Relaxed structures: PdRu

In PdRu, every Pd atom was replaced by Mo or Ir. Each began in the structure of PdRu, and the atoms and the lattice relaxed within its symmetry.

PdRu (P-3m1), relaxed in r2SCAN (our DFT code):
{"group": "P-3m1", "cell": {"a": 2.724, "c": 17.681}, "sites": [["Pd", "2d", "1/3", "2/3", 0.0657], ["Pd", "2d", "1/3", "2/3", 0.8028], ["Ru", "2d", "1/3", "2/3", 0.3228], ["Ru", "2d", "1/3", "2/3", 0.5601]]}

PdRu (P-3m1), relaxed in PBEsol (our DFT code):
{"group": "P-3m1", "cell": {"a": 2.709, "c": 17.553}, "sites": [["Pd", "2d", "1/3", "2/3", 0.0654], ["Pd", "2d", "1/3", "2/3", 0.8037], ["Ru", "2d", "1/3", "2/3", 0.3218], ["Ru", "2d", "1/3", "2/3", 0.5604]]}

PdRu (P-3m1), relaxed in BLYP (VASP):
{"group": "P-3m1", "cell": {"a": 2.794, "c": 18.185}, "sites": [["Pd", "2d", "1/3", "2/3", 0.0664], ["Pd", "2d", "1/3", "2/3", 0.8008], ["Ru", "2d", "1/3", "2/3", 0.3249], ["Ru", "2d", "1/3", "2/3", 0.5595]]}

PdRu (P-3m1), relaxed in MS-PBEl (VASP):
{"group": "P-3m1", "cell": {"a": 2.716, "c": 17.643}, "sites": [["Pd", "2d", "1/3", "2/3", 0.0656], ["Pd", "2d", "1/3", "2/3", 0.8031], ["Ru", "2d", "1/3", "2/3", 0.322], ["Ru", "2d", "1/3", "2/3", 0.5602]]}

PdRu (P-3m1), relaxed in r2SCAN+SOC (our DFT code):
{"group": "P-3m1", "cell": {"a": 2.725, "c": 17.683}, "sites": [["Pd", "2d", "1/3", "2/3", 0.0656], ["Pd", "2d", "1/3", "2/3", 0.8029], ["Ru", "2d", "1/3", "2/3", 0.3228], ["Ru", "2d", "1/3", "2/3", 0.5601]]}

PdRu (P-3m1), relaxed in HSE06 (our DFT code):
{"group": "P-3m1", "cell": {"a": 2.711, "c": 17.649}, "sites": [["Pd", "2d", "1/3", "2/3", 0.0664], ["Pd", "2d", "1/3", "2/3", 0.8009], ["Ru", "2d", "1/3", "2/3", 0.3246], ["Ru", "2d", "1/3", "2/3", 0.5595]]}

PdRu (P-3m1), relaxed in HSEsol (our DFT code):
{"group": "P-3m1", "cell": {"a": 2.689, "c": 17.477}, "sites": [["Pd", "2d", "1/3", "2/3", 0.0661], ["Pd", "2d", "1/3", "2/3", 0.8018], ["Ru", "2d", "1/3", "2/3", 0.3236], ["Ru", "2d", "1/3", "2/3", 0.5598]]}

PdRu (P-3m1), relaxed in LDA (SIESTA):
{"group": "P-3m1", "cell": {"a": 2.693, "c": 17.43}, "sites": [["Pd", "2d", "1/3", "2/3", 0.0651], ["Pd", "2d", "1/3", "2/3", 0.8045], ["Ru", "2d", "1/3", "2/3", 0.321], ["Ru", "2d", "1/3", "2/3", 0.5606]]}

MoRu (P-3m1), unstable to distortion according to a learned potential, relaxed in r2SCAN (our DFT code):
{"group": "P-3m1", "cell": {"a": 2.73, "c": 18.21}, "sites": [["Mo", "2d", "1/3", "2/3", 0.0683], ["Mo", "2d", "1/3", "2/3", 0.7956], ["Ru", "2d", "1/3", "2/3", 0.3249], ["Ru", "2d", "1/3", "2/3", 0.5575]]}

MoRu (P-3m1), unstable to distortion according to a learned potential, relaxed in PBEsol (our DFT code):
{"group": "P-3m1", "cell": {"a": 2.719, "c": 18.031}, "sites": [["Mo", "2d", "1/3", "2/3", 0.0676], ["Mo", "2d", "1/3", "2/3", 0.7971], ["Ru", "2d", "1/3", "2/3", 0.3239], ["Ru", "2d", "1/3", "2/3", 0.5581]]}

MoRu (P-3m1), unstable to distortion according to a learned potential, relaxed in MS-PBEl (VASP):
{"group": "P-3m1", "cell": {"a": 2.728, "c": 18.172}, "sites": [["Mo", "2d", "1/3", "2/3", 0.0681], ["Mo", "2d", "1/3", "2/3", 0.7961], ["Ru", "2d", "1/3", "2/3", 0.3246], ["Ru", "2d", "1/3", "2/3", 0.5577]]}

MoRu (P-3m1), unstable to distortion according to a learned potential, relaxed in r2SCAN+SOC (our DFT code):
{"group": "P-3m1", "cell": {"a": 2.731, "c": 18.207}, "sites": [["Mo", "2d", "1/3", "2/3", 0.0682], ["Mo", "2d", "1/3", "2/3", 0.7957], ["Ru", "2d", "1/3", "2/3", 0.3248], ["Ru", "2d", "1/3", "2/3", 0.5575]]}

MoRu (P-3m1), unstable to distortion according to a learned potential, relaxed in HSEsol (our DFT code):
{"group": "P-3m1", "cell": {"a": 2.697, "c": 18.023}, "sites": [["Mo", "2d", "1/3", "2/3", 0.0687], ["Mo", "2d", "1/3", "2/3", 0.7947], ["Ru", "2d", "1/3", "2/3", 0.3254], ["Ru", "2d", "1/3", "2/3", 0.557]]}

IrRu (P-3m1), relaxed in r2SCAN (our DFT code):
{"group": "P-3m1", "cell": {"a": 2.719, "c": 17.34}, "sites": [["Ir", "2d", "1/3", "2/3", 0.0637], ["Ir", "2d", "1/3", "2/3", 0.8074], ["Ru", "2d", "1/3", "2/3", 0.3172], ["Ru", "2d", "1/3", "2/3", 0.5614]]}

IrRu (P-3m1), relaxed in PBEsol (our DFT code):
{"group": "P-3m1", "cell": {"a": 2.708, "c": 17.28}, "sites": [["Ir", "2d", "1/3", "2/3", 0.0638], ["Ir", "2d", "1/3", "2/3", 0.8074], ["Ru", "2d", "1/3", "2/3", 0.3172], ["Ru", "2d", "1/3", "2/3", 0.5614]]}

IrRu (P-3m1), relaxed in BLYP (VASP):
{"group": "P-3m1", "cell": {"a": 2.786, "c": 17.741}, "sites": [["Ir", "2d", "1/3", "2/3", 0.0639], ["Ir", "2d", "1/3", "2/3", 0.8063], ["Ru", "2d", "1/3", "2/3", 0.3182], ["Ru", "2d", "1/3", "2/3", 0.5613]]}

IrRu (P-3m1), relaxed in MS-PBEl (VASP):
{"group": "P-3m1", "cell": {"a": 2.707, "c": 17.277}, "sites": [["Ir", "2d", "1/3", "2/3", 0.0634], ["Ir", "2d", "1/3", "2/3", 0.8084], ["Ru", "2d", "1/3", "2/3", 0.3162], ["Ru", "2d", "1/3", "2/3", 0.5617]]}

IrRu (P-3m1), relaxed in r2SCAN+SOC (our DFT code):
{"group": "P-3m1", "cell": {"a": 2.719, "c": 17.357}, "sites": [["Ir", "2d", "1/3", "2/3", 0.0638], ["Ir", "2d", "1/3", "2/3", 0.8072], ["Ru", "2d", "1/3", "2/3", 0.3173], ["Ru", "2d", "1/3", "2/3", 0.5615]]}

IrRu (P-3m1), relaxed in HSE06 (our DFT code):
{"group": "P-3m1", "cell": {"a": 2.702, "c": 17.221}, "sites": [["Ir", "2d", "1/3", "2/3", 0.0637], ["Ir", "2d", "1/3", "2/3", 0.8066], ["Ru", "2d", "1/3", "2/3", 0.3179], ["Ru", "2d", "1/3", "2/3", 0.5612]]}

IrRu (P-3m1), relaxed in HSEsol (our DFT code):
{"group": "P-3m1", "cell": {"a": 2.686, "c": 17.116}, "sites": [["Ir", "2d", "1/3", "2/3", 0.0637], ["Ir", "2d", "1/3", "2/3", 0.8066], ["Ru", "2d", "1/3", "2/3", 0.3179], ["Ru", "2d", "1/3", "2/3", 0.5612]]}

IrRu (P-3m1), relaxed in LDA (SIESTA):
{"group": "P-3m1", "cell": {"a": 2.694, "c": 17.211}, "sites": [["Ir", "2d", "1/3", "2/3", 0.0638], ["Ir", "2d", "1/3", "2/3", 0.8074], ["Ru", "2d", "1/3", "2/3", 0.3171], ["Ru", "2d", "1/3", "2/3", 0.5615]]}
